CdGa2Se2Te2 (P1)

The starting structure is a calculated one from the Open Quantum Materials Database.

How was it computed?
Structure relaxed by r2SCAN in our DFT code. Relaxed separately: PBEsol (our DFT code) and the machine-learned potential MACE-MPA-0+D3(BJ).

Computing times, on virtual CPUs of a shared AMD EPYC server
Method | k-points | One run
r2SCAN (our DFT code) | 5×5×5 | 2.5 min on 1 CPU
r2SCAN (VASP) | 5×5×5 | not given
PBEsol (our DFT code) | 5×5×5 | 94 s on 1 CPU
r2SCAN+rVV10 (our DFT code) | 5×5×5 | 84 s on 1 CPU
MGGAC (VASP) | 5×5×5 | not given
r2SCANh (our DFT code) | 2×2×2 | 72 s on 1 CPU
HSE06 (VASP) | 2×2×2 | not given
MACE-MPA-0+D3(BJ) | n/a | under 1 s on 1 CPU
One run is the wall time to compute the 7-atom cell from scratch, at fixed geometry with those k-points, plus any analysis of its bands, orbitals and charges, which differs between methods. Semilocal runs correct the energies, forces and stresses of r2SCANh (our DFT code) and HSE06 (VASP) for a coarse k-mesh, and a single run's time leaves them out.

Where are the atoms?
data_CdGa2Se2Te2
_symmetry_space_group_name_H-M 'P1'
_symmetry_Int_Tables_number 1
_cell_length_a 5.993
_cell_length_b 6.059
_cell_length_c 7.007
_cell_angle_alpha 114.21
_cell_angle_beta 114.53
_cell_angle_gamma 90.19
loop_
_atom_site_label
_atom_site_fract_x
_atom_site_fract_y
_atom_site_fract_z
Ga1 0.2708 0.7632 0.4985
Ga2 0.4989 0.5307 0.9962
Se1 0.4041 0.8812 0.2625
Se2 0.6068 0.6184 0.732
Cd1 0 0.0008 0.0021
Te1 0.1178 0.1505 0.7167
Te2 0.8668 0.4131 0.281

Cd has 2 Se at 2.67 to 2.68 and 2 Te at 2.82 to 2.83 Å; Ga has 2 Se at 2.43 to 2.44 and 2 Te at 2.62 to 2.63 Å.

What does the calculation predict?
Formation energy (eV/atom): r2SCAN gives −0.598, PBEsol gives −0.448, MACE-MPA-0+D3(BJ) gives −0.472
Bulk modulus (GPa): PBEsol gives 33, MACE-MPA-0+D3(BJ) gives 36
Shear modulus (GPa): PBEsol gives 18, MACE-MPA-0+D3(BJ) gives 18

What is known of its stability?
At 0 K, PBEsol finds no imaginary vibration at the zone centre.